Relaxed structures: KAg2PS4

In KAg2PS4, every Ag atom was replaced by Li or Na. Each began in the structure of KAg2PS4, and the atoms and the lattice relaxed within its symmetry.

KAg2PS4 (I-42m), relaxed in PBE (VASP):
{"group": "I-42m", "cell": {"a": 6.613, "c": 8.57}, "sites": [["Ag", "4d", 0, 0.5, 0.25], ["K", "2b", 0, 0, 0.5], ["P", "2a", 0, 0, 0], ["S", "8i", 0.1821, 0.1821, 0.8628]]}

KAg2PS4 (I-42m), relaxed in r2SCAN (GPAW):
{"group": "I-42m", "cell": {"a": 6.644, "c": 8.214}, "sites": [["Ag", "4d", 0, 0.5, 0.25], ["K", "2b", 0, 0, 0.5], ["P", "2a", 0, 0, 0], ["S", "8i", 0.1815, 0.1815, 0.8596]]}

KAg2PS4 (I-42m), relaxed in LDA (SIESTA):
{"group": "I-42m", "cell": {"a": 6.529, "c": 7.875}, "sites": [["Ag", "4d", 0, 0.5, 0.25], ["K", "2b", 0, 0, 0.5], ["P", "2a", 0, 0, 0], ["S", "8i", 0.1866, 0.1866, 0.8553]]}

KLi2PS4 (I-42m), relaxed in LDA (SIESTA):
{"group": "I-42m", "cell": {"a": 6.418, "c": 7.729}, "sites": [["K", "2b", 0, 0, 0.5], ["Li", "4d", 0, 0.5, 0.25], ["P", "2a", 0, 0, 0], ["S", "8i", 0.1875, 0.1875, 0.8493]]}

KNa2PS4 (I-42m), relaxed in PBEsol (GPAW):
{"group": "I-42m", "cell": {"a": 7.027, "c": 7.943}, "sites": [["K", "2b", 0, 0, 0.5], ["Na", "4d", 0, 0.5, 0.25], ["P", "2a", 0, 0, 0], ["S", "8i", 0.1718, 0.1718, 0.8552]]}

KNa2PS4 (I-42m), relaxed in LDA (SIESTA):
{"group": "I-42m", "cell": {"a": 6.946, "c": 7.672}, "sites": [["K", "2b", 0, 0, 0.5], ["Na", "4d", 0, 0.5, 0.25], ["P", "2a", 0, 0, 0], ["S", "8i", 0.1751, 0.1751, 0.8512]]}

KNa2PS4 (I-42m), held on the lattice of KAg2PS4, relaxed in PBE (VASP):
{"group": "I-42m", "cell": {"a": 6.613, "c": 8.57}, "sites": [["K", "2b", 0, 0, 0.5], ["Na", "4d", 0, 0.5, 0.25], ["P", "2a", 0, 0, 0], ["S", "8i", 0.1804, 0.1804, 0.8659]]}

KNa2PS4 (I-42m), held on the lattice of KAg2PS4, relaxed in LDA (SIESTA):
{"group": "I-42m", "cell": {"a": 6.529, "c": 7.874}, "sites": [["K", "2b", 0, 0, 0.5], ["Na", "4d", 0, 0.5, 0.25], ["P", "2a", 0, 0, 0], ["S", "8i", 0.1838, 0.1838, 0.8563]]}
